VMo2S5Se (P3m1)

VMo2S5Se was built from WMo2S5Se (P3m1; itself made from MoS2 by substitution) by replacing W by V.

How was it computed?
r2SCAN+D3(BJ): meta-GGA DFT (our DFT code), gave the structure
rVV10: plane-wave DFT (our DFT code), relaxed for itself

Computing times, on virtual CPUs of a shared AMD EPYC server
Method | k-points | One run
r2SCAN+D3(BJ) (our DFT code) | 12×12×2 | 1.7 min on 1 CPU
rVV10 (our DFT code) | 12×12×2 | 65 s on 1 CPU
r2SCAN (our DFT code) | 12×12×2 | 88 s on 1 CPU
HISS (our DFT code) | 7×7×1 | 94 s on 2 CPUs
HSE06+D3(BJ) (our DFT code) | 11×11×2 | 72 s on 8 CPUs
One run is the wall time to compute the 9-atom cell from scratch, at fixed geometry with those k-points, plus any analysis of its bands, orbitals and charges, which differs between methods.

r2SCAN+D3(BJ) tends to overstate a metal's moments. The formation energy's elemental references include the S8 molecule. Bulk VMo2S5Se was computed with parallel spins. At its relaxed geometry under rVV10, the lower of two antiparallel starts ends within 15 meV per magnetic atom, so the true order is left open. That test may not hold for r2SCAN+D3(BJ), which finds much larger moments.

What does the calculation predict?
Property | Method and value
Formation energy (eV/atom) | r2SCAN+D3(BJ) gives −1.024, rVV10 gives −0.910
Spin moment per atom (μB) | r2SCAN+D3(BJ) gives 0.10, rVV10 gives 0.09
Volume per atom (Å³) | r2SCAN+D3(BJ) gives 18.06, rVV10 gives 18.64
Bulk modulus (GPa) | rVV10 gives 54

It has no band gap in r2SCAN+D3(BJ), and the states at the Fermi level are mainly V d. VdW-DF2 in the program VASP disagrees on the volume per atom, giving 20.33 Å³.

What is known of its stability?
At 0 K, r2SCAN+D3(BJ) finds no imaginary vibration at the zone centre.

Where are the atoms?
The crystal is trigonal (P3m1). Its primitive cell in POSCAR format:
VMo2S5Se
1.0
3.1938 0 0
-1.5969 2.7659 0
0 0 18.4034
S Se Mo V
5 1 2 1
Direct
0 0 0.5779
0 0 0.7458
0.6667 0.3333 0.091
0.3333 0.6667 0.2541
0.3333 0.6667 0.4139
0.6667 0.3333 0.9153
0 0 0.0079
0.3333 0.6667 0.6619
0.6667 0.3333 0.334